Relaxed structures: Sn3SSe5

Sheets with different numbers of (0001) layers were taken from layered Sn3SSe5, stacked as in the bulk. Each sheet stands free in vacuum, and its atoms and in-plane lattice relaxed.

A sheet of Sn3SSe5 (R3), 1 layer, relaxed in PBE+D3(BJ) (GPAW):
9
Lattice="6.5658 0 0 -3.2829 5.6862 0 0 0 16.2045" pbc="T T F"
Se 0 0 6.495
Se 0 3.791 6.496
S 3.283 1.895 6.655
Sn 2.2 0.02 8.103
Sn 5.448 1.895 8.103
Sn 2.2 3.77 8.103
Se 1.086 1.895 9.71
Se -2.184 3.798 9.71
Se 1.099 5.679 9.71

A sheet of Sn3SSe5 (R3), 2 layers, relaxed in PBE+D3(BJ) (GPAW):
18
Lattice="6.5776 0 0 -3.2888 5.6964 0 0 0 22.1853" pbc="T T F"
Se 0 0 6.494
Se 0 3.798 6.49
S 3.289 1.899 6.653
Sn 2.204 0.021 8.097
Sn 5.457 1.898 8.097
Sn 2.205 3.777 8.097
Se 1.084 1.905 9.701
Se -2.181 3.805 9.701
Se 1.097 5.683 9.701
Se 0 0 12.488
Se 3.289 1.899 12.486
S 0 3.798 12.641
Sn -1.084 1.921 14.09
Sn 2.167 3.797 14.09
Sn -1.083 5.674 14.09
Se 4.389 0.006 15.694
Se 1.1 1.893 15.694
Se 4.378 3.798 15.694
